Relaxed structures: TiAl3

In TiAl3, one Ti atom in 9 was replaced by Fe, Sn or Au. All runs used one cell of 36 atoms, in which the atoms and the lattice relaxed.

Fe substituting for Ti in TiAl3 (I4/mmm), 1 in 9, spin-polarized, relaxed in r2SCAN:
{"group": "I4/mmm", "cell": {"a": 11.462, "c": 8.485}, "sites": [["Al", "2b", 0, 0, 0.5], ["Al", "4d", 0, 0.5, 0.25], ["Al", "8h", 0.1634, 0.1634, 0], ["Al", "8j", 0, 0.3334, 0.5], ["Al", "16k", 0.1669, 0.3331, 0.25], ["Al", "16n", 0, 0.167, 0.2495], ["Fe", "2a", 0, 0, 0], ["Ti", "8h", 0.1664, 0.1664, 0.5], ["Ti", "8i", 0, 0.3345, 0]]}

Fe substituting for Ti in TiAl3 (I4/mmm), 1 in 9, spin-polarized, relaxed in PBEsol:
{"group": "I4/mmm", "cell": {"a": 11.431, "c": 8.462}, "sites": [["Al", "2b", 0, 0, 0.5], ["Al", "4d", 0, 0.5, 0.25], ["Al", "8h", 0.1626, 0.1626, 0], ["Al", "8j", 0, 0.3332, 0.5], ["Al", "16k", 0.167, 0.333, 0.25], ["Al", "16n", 0, 0.1666, 0.2494], ["Fe", "2a", 0, 0, 0], ["Ti", "8h", 0.1666, 0.1666, 0.5], ["Ti", "8i", 0, 0.3347, 0]]}

Fe substituting for Ti in TiAl3 (I4/mmm), 1 in 9, spin-polarized, relaxed in r2SCAN+rVV10:
{"group": "I4/mmm", "cell": {"a": 11.447, "c": 8.471}, "sites": [["Al", "2b", 0, 0, 0.5], ["Al", "4d", 0, 0.5, 0.25], ["Al", "8h", 0.1634, 0.1634, 0], ["Al", "8j", 0, 0.3334, 0.5], ["Al", "16k", 0.1669, 0.3331, 0.25], ["Al", "16n", 0, 0.167, 0.2495], ["Fe", "2a", 0, 0, 0], ["Ti", "8h", 0.1664, 0.1664, 0.5], ["Ti", "8i", 0, 0.3345, 0]]}

Fe substituting for Ti in TiAl3 (I4/mmm), 1 in 9, spin-polarized, relaxed in HSE06 (doubtful):
{"group": "I4/mmm", "cell": {"a": 11.453, "c": 8.543}, "sites": [["Al", "2b", 0, 0, 0.5], ["Al", "4d", 0, 0.5, 0.25], ["Al", "8h", 0.1638, 0.1638, 0], ["Al", "8j", 0, 0.3343, 0.5], ["Al", "16k", 0.1669, 0.3331, 0.25], ["Al", "16n", 0, 0.1683, 0.2513], ["Fe", "2a", 0, 0, 0], ["Ti", "8h", 0.1664, 0.1664, 0.5], ["Ti", "8i", 0, 0.3331, 0]]}

Sn substituting for Ti in TiAl3 (I4/mmm), 1 in 9, relaxed in r2SCAN:
{"group": "I4/mmm", "cell": {"a": 11.643, "c": 8.485}, "sites": [["Al", "2b", 0, 0, 0.5], ["Al", "4d", 0, 0.5, 0.25], ["Al", "8h", 0.1736, 0.1736, 0], ["Al", "8j", 0, 0.3356, 0.5], ["Al", "16k", 0.1665, 0.3335, 0.25], ["Al", "16n", 0, 0.1748, 0.2532], ["Sn", "2a", 0, 0, 0], ["Ti", "8h", 0.1624, 0.1624, 0.5], ["Ti", "8i", 0, 0.3335, 0]]}

Sn substituting for Ti in TiAl3 (I4/mmm), 1 in 9, relaxed in PBEsol:
{"group": "I4/mmm", "cell": {"a": 11.62, "c": 8.484}, "sites": [["Al", "2b", 0, 0, 0.5], ["Al", "4d", 0, 0.5, 0.25], ["Al", "8h", 0.1736, 0.1736, 0], ["Al", "8j", 0, 0.3357, 0.5], ["Al", "16k", 0.1665, 0.3335, 0.25], ["Al", "16n", 0, 0.1748, 0.2539], ["Sn", "2a", 0, 0, 0], ["Ti", "8h", 0.1624, 0.1624, 0.5], ["Ti", "8i", 0, 0.3334, 0]]}

Sn substituting for Ti in TiAl3 (I4/mmm), 1 in 9, relaxed in r2SCAN+rVV10:
{"group": "I4/mmm", "cell": {"a": 11.626, "c": 8.471}, "sites": [["Al", "2b", 0, 0, 0.5], ["Al", "4d", 0, 0.5, 0.25], ["Al", "8h", 0.1735, 0.1735, 0], ["Al", "8j", 0, 0.3355, 0.5], ["Al", "16k", 0.1665, 0.3335, 0.25], ["Al", "16n", 0, 0.1747, 0.2532], ["Sn", "2a", 0, 0, 0], ["Ti", "8h", 0.1624, 0.1624, 0.5], ["Ti", "8i", 0, 0.3335, 0]]}

Sn substituting for Ti in TiAl3 (I4/mmm), 1 in 9, relaxed in HSE06:
{"group": "I4/mmm", "cell": {"a": 11.635, "c": 8.519}, "sites": [["Al", "2b", 0, 0, 0.5], ["Al", "4d", 0, 0.5, 0.25], ["Al", "8h", 0.1743, 0.1743, 0], ["Al", "8j", 0, 0.3361, 0.5], ["Al", "16k", 0.1665, 0.3335, 0.25], ["Al", "16n", 0, 0.1754, 0.2534], ["Sn", "2a", 0, 0, 0], ["Ti", "8h", 0.1619, 0.1619, 0.5], ["Ti", "8i", 0, 0.3327, 0]]}

Au substituting for Ti in TiAl3 (I4/mmm), 1 in 9, relaxed in r2SCAN:
{"group": "I4/mmm", "cell": {"a": 11.563, "c": 8.454}, "sites": [["Al", "2b", 0, 0, 0.5], ["Al", "4d", 0, 0.5, 0.25], ["Al", "8h", 0.1676, 0.1676, 0], ["Al", "8j", 0, 0.3342, 0.5], ["Al", "16k", 0.1671, 0.3329, 0.25], ["Al", "16n", 0, 0.1709, 0.2516], ["Au", "2a", 0, 0, 0], ["Ti", "8h", 0.1642, 0.1642, 0.5], ["Ti", "8i", 0, 0.336, 0]]}

Au substituting for Ti in TiAl3 (I4/mmm), 1 in 9, relaxed in PBEsol:
{"group": "I4/mmm", "cell": {"a": 11.541, "c": 8.446}, "sites": [["Al", "2b", 0, 0, 0.5], ["Al", "4d", 0, 0.5, 0.25], ["Al", "8h", 0.1676, 0.1676, 0], ["Al", "8j", 0, 0.3341, 0.5], ["Al", "16k", 0.167, 0.333, 0.25], ["Al", "16n", 0, 0.1708, 0.2517], ["Au", "2a", 0, 0, 0], ["Ti", "8h", 0.1642, 0.1642, 0.5], ["Ti", "8i", 0, 0.3363, 0]]}

Au substituting for Ti in TiAl3 (I4/mmm), 1 in 9, relaxed in r2SCAN+rVV10:
{"group": "I4/mmm", "cell": {"a": 11.546, "c": 8.44}, "sites": [["Al", "2b", 0, 0, 0.5], ["Al", "4d", 0, 0.5, 0.25], ["Al", "8h", 0.1675, 0.1675, 0], ["Al", "8j", 0, 0.3341, 0.5], ["Al", "16k", 0.1671, 0.3329, 0.25], ["Al", "16n", 0, 0.1708, 0.2516], ["Au", "2a", 0, 0, 0], ["Ti", "8h", 0.1643, 0.1643, 0.5], ["Ti", "8i", 0, 0.336, 0]]}

Au substituting for Ti in TiAl3 (I4/mmm), 1 in 9, relaxed in HSE06:
{"group": "I4/mmm", "cell": {"a": 11.547, "c": 8.494}, "sites": [["Al", "2b", 0, 0, 0.5], ["Al", "4d", 0, 0.5, 0.25], ["Al", "8h", 0.168, 0.168, 0], ["Al", "8j", 0, 0.3349, 0.5], ["Al", "16k", 0.1671, 0.3329, 0.25], ["Al", "16n", 0, 0.1714, 0.2525], ["Au", "2a", 0, 0, 0], ["Ti", "8h", 0.1641, 0.1641, 0.5], ["Ti", "8i", 0, 0.3348, 0]]}
